Relaxed structures: Sr2AlBiO6

Films of Sr2AlBiO6 with (100) faces were cut to different thicknesses. Each has the bulk's composition, and bare surfaces. The in-plane lattice was held at the bulk's, and all atoms relaxed.

Sr2AlBiO6 (I4/m), relaxed in r2SCAN+rVV10:
{"group": "I4/m", "cell": {"a": 5.552, "c": 8.046}, "sites": [["Al", "2b", 0, 0, 0.5], ["Bi", "2a", 0, 0, 0], ["O", "4e", 0, 0, 0.259], ["O", "8h", 0.1959, 0.718, 0.5], ["Sr", "4d", 0, 0.5, 0.25]]}

The (100) surface of Sr2AlBiO6 (I4/m), 5.6 Å film, relaxed in HSE06:
20
Lattice="8.0348 0 0 0 5.5579 0 0 0 18.1429" pbc="T T F"
O 4.017 1.336 6.511
O 0 4.18 6.891
Sr 1.928 5.505 7.298
Sr 6.107 5.505 7.298
Bi 4.017 2.622 8.019
Al 0 2.962 8.115
O 1.994 2.826 8.15
O 6.04 2.826 8.15
O 0 1.156 8.305
O 4.017 4.674 8.319
O 4.017 1.623 9.838
O 0 3.663 9.824
Al 4.017 5.375 10.027
O 2.023 5.51 9.993
O 6.012 5.51 9.993
Bi 0 0.157 10.124
Sr 2.089 2.832 10.845
Sr 5.946 2.832 10.845
O 4.017 4.157 11.252
O 0 1.443 11.632

The (100) surface of Sr2AlBiO6 (I4/m), 5.6 Å film, relaxed in PBEsol:
20
Lattice="8.0898 0 0 0 5.5539 0 0 0 18.1429" pbc="T T F"
O 4.045 1.281 6.506
O 0 4.188 6.881
Sr 1.94 5.48 7.33
Sr 6.15 5.48 7.33
Bi 4.045 2.61 8.003
O 1.996 2.853 8.139
O 6.094 2.853 8.139
Al 0 2.958 8.103
O 0 1.148 8.276
O 4.045 4.694 8.32
O 0 3.637 9.823
O 4.045 1.629 9.867
Al 4.045 5.373 10.04
O 2.049 5.478 10.004
O 6.041 5.478 10.004
Bi 0 0.167 10.14
Sr 2.105 2.851 10.813
Sr 5.985 2.851 10.813
O 4.045 4.143 11.262
O 0 1.496 11.636

The (100) surface of Sr2AlBiO6 (I4/m), 5.6 Å film, relaxed in r2SCAN:
20
Lattice="8.0691 0 0 0 5.5696 0 0 0 18.1429" pbc="T T F"
O 4.035 1.312 6.5
O 0 4.184 6.88
Sr 1.938 5.513 7.302
Sr 6.131 5.513 7.302
Bi 4.035 2.626 8.006
O 1.995 2.84 8.137
O 6.074 2.84 8.137
Al 0 2.963 8.104
O 0 1.159 8.293
O 4.035 4.698 8.332
O 4.035 1.626 9.85
O 0 3.656 9.811
Al 4.035 5.391 10.039
O 2.04 5.514 10.006
O 6.029 5.514 10.006
Bi 0 0.159 10.136
Sr 2.097 2.842 10.841
Sr 5.972 2.842 10.841
O 4.035 4.171 11.263
O 0 1.473 11.643

The (100) surface of Sr2AlBiO6 (I4/m), 5.6 Å film, relaxed in r2SCAN+rVV10:
20
Lattice="8.0429 0 0 0 5.5534 0 0 0 18.1429" pbc="T T F"
O 4.021 1.31 6.499
O 0 4.173 6.877
Sr 1.932 5.502 7.303
Sr 6.111 5.502 7.303
Bi 4.021 2.62 8.007
O 1.984 2.83 8.141
O 6.058 2.83 8.141
Al 0 2.954 8.103
O 0 1.151 8.295
O 4.021 4.687 8.332
O 4.021 1.626 9.848
O 0 3.643 9.811
Al 4.021 5.376 10.04
O 2.037 5.5 10.002
O 6.006 5.5 10.002
Bi 0 0.157 10.135
Sr 2.089 2.828 10.84
Sr 5.954 2.828 10.84
O 4.021 4.157 11.266
O 0 1.466 11.644

The (100) surface of Sr2AlBiO6 (I4/m), 8.3 Å film, relaxed in HSE06:
30
Lattice="8.0348 0 0 0 5.5579 0 0 0 20.9198" pbc="T T F"
O 4.017 1.02 6.467
O 0 4.226 6.719
Sr 1.892 5.442 7.452
Sr 6.143 5.442 7.452
Bi 4.017 2.538 7.73
O 1.938 2.66 7.767
O 6.096 2.66 7.767
Al 0 2.904 7.857
O 0 1.129 8.636
O 4.017 4.405 8.595
O 0 3.801 9.441
O 4.017 1.546 9.517
Bi 0 0 10.46
O 2.08 0 10.46
Al 4.017 0 10.46
O 5.955 0 10.46
Sr 2.039 2.779 10.46
Sr 5.995 2.779 10.46
O 4.017 4.012 11.403
O 0 1.757 11.479
O 4.017 1.153 12.325
O 0 4.429 12.284
Al 0 2.654 13.062
O 1.938 2.898 13.153
O 6.096 2.898 13.153
Bi 4.017 3.02 13.189
Sr 1.892 0.116 13.467
Sr 6.143 0.116 13.467
O 0 1.332 14.201
O 4.017 4.538 14.453

The (100) surface of Sr2AlBiO6 (I4/m), 8.3 Å film, relaxed in PBEsol:
30
Lattice="8.0898 0 0 0 5.5539 0 0 0 20.9198" pbc="T T F"
O 4.045 0.97 6.484
O 0 4.267 6.742
Sr 1.917 5.451 7.498
Sr 6.173 5.451 7.498
Bi 4.045 2.552 7.712
O 1.945 2.673 7.771
O 6.145 2.673 7.771
Al 0 2.914 7.851
O 0 1.141 8.596
O 4.045 4.443 8.646
O 4.045 1.561 9.525
O 0 3.763 9.465
Bi 0 0 10.46
O 2.095 0 10.46
Al 4.045 0 10.46
O 5.995 0 10.46
Sr 2.071 2.777 10.46
Sr 6.019 2.777 10.46
O 4.045 3.993 11.395
O 0 1.791 11.455
O 4.045 1.111 12.273
O 0 4.413 12.324
Al 0 2.64 13.069
O 1.945 2.88 13.149
O 6.145 2.88 13.149
Bi 4.045 3.001 13.208
Sr 1.917 0.103 13.422
Sr 6.173 0.103 13.422
O 0 1.287 14.178
O 4.045 4.584 14.436

The (100) surface of Sr2AlBiO6 (I4/m), 8.3 Å film, relaxed in r2SCAN:
30
Lattice="8.0691 0 0 0 5.5696 0 0 0 20.9198" pbc="T T F"
O 4.035 0.981 6.471
O 0 4.244 6.723
Sr 1.91 5.456 7.477
Sr 6.159 5.456 7.477
Bi 4.035 2.55 7.707
O 1.942 2.668 7.764
O 6.127 2.668 7.764
Al 0 2.912 7.849
O 0 1.148 8.616
O 4.035 4.419 8.652
O 0 3.797 9.44
O 4.035 1.54 9.5
Bi 0 0 10.46
O 2.089 0 10.46
Al 4.035 0 10.46
O 5.98 0 10.46
Sr 2.065 2.785 10.46
Sr 6.004 2.785 10.46
O 4.035 4.029 11.42
O 0 1.773 11.48
O 4.035 1.15 12.267
O 0 4.421 12.303
Al 0 2.657 13.071
O 1.942 2.902 13.156
O 6.127 2.902 13.156
Bi 4.035 3.02 13.213
Sr 1.91 0.114 13.442
Sr 6.159 0.114 13.442
O 0 1.325 14.197
O 4.035 4.588 14.449

The (100) surface of Sr2AlBiO6 (I4/m), 8.3 Å film, relaxed in r2SCAN+rVV10:
30
Lattice="8.0429 0 0 0 5.5534 0 0 0 20.9198" pbc="T T F"
O 4.021 0.971 6.48
O 0 4.243 6.729
Sr 1.906 5.444 7.497
Sr 6.137 5.444 7.497
Bi 4.021 2.546 7.706
O 1.933 2.659 7.767
O 6.11 2.659 7.767
Al 0 2.907 7.849
O 0 1.147 8.627
O 4.021 4.405 8.668
O 0 3.786 9.441
O 4.021 1.537 9.496
Bi 0 0 10.46
O 2.085 0 10.46
Al 4.021 0 10.46
O 5.958 0 10.46
Sr 2.06 2.777 10.46
Sr 5.983 2.777 10.46
O 4.021 4.017 11.424
O 0 1.767 11.479
O 4.021 1.149 12.252
O 0 4.406 12.293
Al 0 2.647 13.071
O 1.933 2.894 13.152
O 6.11 2.894 13.152
Bi 4.021 3.008 13.214
Sr 1.906 0.11 13.423
Sr 6.137 0.11 13.423
O 0 1.311 14.191
O 4.021 4.582 14.44

The (100) surface of Sr2AlBiO6 (I4/m), 11.1 Å film, relaxed in HSE06:
40
Lattice="8.0348 0 0 0 5.5579 0 0 0 23.6967" pbc="T T F"
O 4.017 0.944 6.376
O 0 4.215 6.732
Sr 1.907 5.393 7.439
Sr 6.128 5.393 7.439
Bi 4.017 2.448 7.643
O 1.906 2.54 7.729
O 6.128 2.54 7.729
Al 0 2.865 7.839
O 4.017 4.281 8.478
O 0 1.071 8.681
O 4.017 1.429 9.412
O 0 3.728 9.451
Sr 2.063 2.716 10.431
Sr 5.972 2.716 10.431
Bi 0 5.516 10.437
O 2.083 5.476 10.471
O 5.952 5.476 10.471
Al 4.017 0.01 10.57
O 4.017 3.934 11.461
O 0 1.662 11.617
O 4.017 1.117 12.08
O 0 4.403 12.236
Al 0 2.769 13.127
O 1.934 2.861 13.226
O 6.1 2.861 13.226
Sr 1.955 0.062 13.266
Sr 6.08 0.062 13.266
Bi 4.017 2.821 13.26
O 4.017 4.609 14.246
O 0 1.35 14.285
O 4.017 1.708 15.016
O 0 4.056 15.219
Al 4.017 5.472 15.858
O 2.111 0.239 15.968
O 5.924 0.239 15.968
Bi 0 0.331 16.054
Sr 2.111 2.944 16.258
Sr 5.924 2.944 16.258
O 4.017 4.122 16.964
O 0 1.835 17.321

The (100) surface of Sr2AlBiO6 (I4/m), 11.1 Å film, relaxed in PBEsol:
40
Lattice="8.0898 0 0 0 5.5539 0 0 0 23.6967" pbc="T T F"
O 4.045 0.978 6.461
O 0 4.306 6.768
Sr 1.931 5.467 7.51
Sr 6.159 5.467 7.51
Bi 4.045 2.554 7.704
O 1.941 2.677 7.775
O 6.149 2.677 7.775
Al 0 2.941 7.859
O 0 1.162 8.616
O 4.045 4.438 8.662
O 4.045 1.528 9.476
O 0 3.74 9.488
Bi 0 0.009 10.441
O 2.096 5.502 10.431
Al 4.045 5.503 10.428
O 5.994 5.502 10.431
Sr 2.059 2.742 10.487
Sr 6.031 2.742 10.487
O 4.045 3.929 11.453
O 0 1.716 11.628
O 4.045 1.06 12.069
O 0 4.402 12.243
Sr 1.986 0.035 13.21
Sr 6.104 0.035 13.21
Al 0 2.828 13.269
O 1.949 2.829 13.266
Bi 4.045 2.768 13.255
O 6.141 2.829 13.266
O 0 1.248 14.221
O 4.045 4.591 14.209
O 0 3.893 15.034
O 4.045 1.615 15.081
Al 4.045 5.39 15.837
O 2.104 0.1 15.922
O 5.986 0.1 15.922
Bi 0 0.223 15.993
Sr 2.114 2.864 16.187
Sr 5.976 2.864 16.187
O 4.045 4.024 16.929
O 0 1.799 17.235

The (100) surface of Sr2AlBiO6 (I4/m), 11.1 Å film, relaxed in r2SCAN:
40
Lattice="8.0691 0 0 0 5.5696 0 0 0 23.6967" pbc="T T F"
O 4.035 0.986 6.441
O 0 4.281 6.742
Sr 1.925 5.466 7.483
Sr 6.144 5.466 7.483
Bi 4.035 2.546 7.692
O 1.934 2.663 7.756
O 6.135 2.663 7.756
Al 0 2.935 7.848
O 0 1.161 8.636
O 4.035 4.402 8.662
O 4.035 1.499 9.443
O 0 3.77 9.456
Bi 0 0.002 10.436
O 2.09 5.515 10.436
Al 4.035 5.527 10.447
O 5.979 5.515 10.436
Sr 2.056 2.748 10.479
Sr 6.013 2.748 10.479
O 4.035 3.961 11.478
O 0 1.693 11.639
O 4.035 1.092 12.058
O 0 4.394 12.219
Sr 1.979 0.036 13.218
Sr 6.09 0.036 13.218
Al 0 2.827 13.25
O 1.945 2.839 13.26
Bi 4.035 2.783 13.261
O 6.124 2.839 13.26
O 4.035 4.585 14.241
O 0 1.286 14.254
O 0 3.952 15.034
O 4.035 1.624 15.061
Al 4.035 5.42 15.848
O 2.1 0.122 15.941
O 5.969 0.122 15.941
Bi 0 0.239 16.005
Sr 2.11 2.888 16.214
Sr 5.96 2.888 16.214
O 4.035 4.073 16.955
O 0 1.799 17.256

The (100) surface of Sr2AlBiO6 (I4/m), 11.1 Å film, relaxed in r2SCAN+rVV10:
40
Lattice="8.0429 0 0 0 5.5534 0 0 0 23.6967" pbc="T T F"
O 4.021 0.982 6.455
O 0 4.285 6.754
Sr 1.921 5.459 7.509
Sr 6.122 5.459 7.509
Bi 4.021 2.547 7.698
O 1.926 2.66 7.767
O 6.117 2.66 7.767
Al 0 2.934 7.853
O 0 1.166 8.652
O 4.021 4.393 8.682
O 4.021 1.499 9.445
O 0 3.763 9.461
Bi 0 0.005 10.443
O 2.085 5.502 10.438
Al 4.021 5.51 10.446
O 5.958 5.502 10.438
Sr 2.048 2.741 10.483
Sr 5.995 2.741 10.483
O 4.021 3.948 11.48
O 0 1.69 11.645
O 4.021 1.086 12.052
O 0 4.382 12.216
Sr 1.974 0.036 13.214
Sr 6.069 0.036 13.214
Al 0 2.82 13.251
O 1.937 2.828 13.259
Bi 4.021 2.772 13.254
O 6.106 2.828 13.259
O 4.021 4.567 14.236
O 0 1.277 14.252
O 4.021 1.611 15.045
O 0 3.937 15.014
Al 4.021 5.396 15.843
O 2.096 0.117 15.93
O 5.947 0.117 15.93
Bi 0 0.23 15.999
Sr 2.1 2.871 16.188
Sr 5.943 2.871 16.188
O 4.021 4.046 16.943
O 0 1.795 17.242
